Computed properties of Pb2BiTaO6 (Fm-3m)

The starting structure is that of ScPb2TaO6 (Fm-3m), with Sc replaced by Bi.

How was it computed?
Structure relaxed by PBE in the program Quantum ESPRESSO. Also run on that structure: the hybrid HSE06@PBE (GPAW) and r2SCAN (VASP). Relaxed separately: the machine-learned potential SevenNet-l3i5.

Computing times, on virtual CPUs of a shared server
Method | k-points | One run
PBE (Quantum ESPRESSO) | 5×5×5 | 4.9 min on 2 CPUs
r2SCAN (VASP) | 5×5×5 | not given
HSE06@PBE (GPAW) | 3×3×3 | not given
SevenNet-l3i5 | n/a | under 1 s on 1 CPU
One run is the wall time to compute the 10-atom cell from scratch, at fixed geometry with those k-points, plus any analysis of its bands, orbitals and charges, which differs between methods.

A machine-learned potential finds that this structure, once disturbed, distorts and gains at least 129 meV per atom. Spin-orbit coupling is left out of the properties listed below, though the crystal holds Bi and Pb.

Where are the atoms?
The crystal is cubic (Fm-3m). Its primitive cell in fractional coordinates:
a, b, c = 6.074, 6.074, 6.074 Å; α, β, γ = 60°, 60°, 60°
O 0.2687 0.2687 0.7313
O 0.7313 0.7313 0.2687
O 0.7313 0.2687 0.7313
O 0.2687 0.7313 0.2687
O 0.2687 0.7313 0.7313
O 0.7313 0.2687 0.2687
Ta 0.5 0.5 0.5
Pb 0.25 0.25 0.25
Pb 0.75 0.75 0.75
Bi 0 0 0

Ta has 6 O at 1.99 Å; Bi has 6 O at 2.31 Å.

What is known of its stability?
At 0 K, SevenNet-l3i5 finds it unstable, with imaginary vibration at the zone centre (down to 203i cm⁻¹).

What does the calculation predict?
Property | Method and value
Band gap (eV) | PBE gives 0.76, HSE06@PBE gives 1.63, r2SCAN gives 1.02
Formation energy (eV/atom) | PBE gives −1.595, SevenNet-l3i5 gives −1.635
Volume per atom (Å³) | PBE gives 15.85, SevenNet-l3i5 gives 15.91

In PBE the gap is indirect; the valence edge is mainly O p and Bi s; the conduction edge is mainly Pb p. In GPAW, PBE gives a band gap of 0.66 eV.